Trigonal Ru5Cu2Ni from first principles

Ru5Cu2Ni was built from Ru5Co2Ni (R-3m; itself made from IrCoAl2 by substitution) by replacing Co by Cu.

Structure relaxed by r2SCAN in the program VASP. Relaxed separately: PBEsol (VASP) and the machine-learned potential MACE-MPA-0.

Computing times, on virtual CPUs of a shared Intel Xeon server
Method | k-points | One run
r2SCAN (VASP) | 11×11×11 | not given
PBEsol (VASP) | 11×11×11 | not given
MACE-MPA-0 | n/a | under 1 s on 1 CPU
PBEsol+DMFT (w2dynamics) | 10×10×10 | 19 min on 16 CPUs
One run is the wall time to compute the 8-atom cell from scratch, at fixed geometry with those k-points, plus any analysis of its bands, orbitals and charges, which differs between methods. DMFT's k-points and times are for primitive cells, which can have fewer atoms, and one run covers its bands and all the iterations of its loop.

A machine-learned potential finds that this structure, once disturbed, distorts and gains at least 192 meV per atom. r2SCAN tends to overstate a metal's moments. The density of states is a broadened average over interpolated bands, and can be 20% or more from the value at the Fermi level itself. The spins were started parallel, and another order may lie lower.

data_Ru5Cu2Ni
_symmetry_space_group_name_H-M 'R-3m'
_symmetry_Int_Tables_number 166
_cell_length_a 4.187
_cell_length_b 4.187
_cell_length_c 20.434
_cell_angle_alpha 90
_cell_angle_beta 90
_cell_angle_gamma 120
loop_
_atom_site_label
_atom_site_fract_x
_atom_site_fract_y
_atom_site_fract_z
Cu1 0 0 0.2487
Ni1 0 0 0
Ru1 0 0 0.3721
Ru2 0 0 0.1218
Ru3 0 0 0.5

At 0 K, MACE-MPA-0 finds it unstable against strain. In r2SCAN it is unstable against its elements.

Property | Method and value
Formation energy (eV/atom) | r2SCAN gives 0.393, PBEsol gives 0.431, MACE-MPA-0 gives 0.377
Spin moment per atom (μB) | r2SCAN gives 0.26, PBEsol gives 0.13
Volume per atom (Å³) | r2SCAN gives 12.92, PBEsol gives 12.67, MACE-MPA-0 gives 13.12
Density of states at E_F (states/eV per atom) | r2SCAN gives 0.97, PBEsol gives 1.26

It has no band gap in r2SCAN, and the states at the Fermi level are mainly Ru d. Dynamical mean-field theory (PBEsol+DMFT in w2dynamics; U = 9.4 eV and J = 0.98 eV on Cu d; U = 8.5 eV and J = 0.93 eV on Ni d; U = 4.7 eV and J = 0.62 eV on Ru d) describes the paramagnet at 600 K. Such results depend on U and J. The paramagnet is a Fermi liquid. It has a mass enhancement of 1.4 and no large unscreened d moment.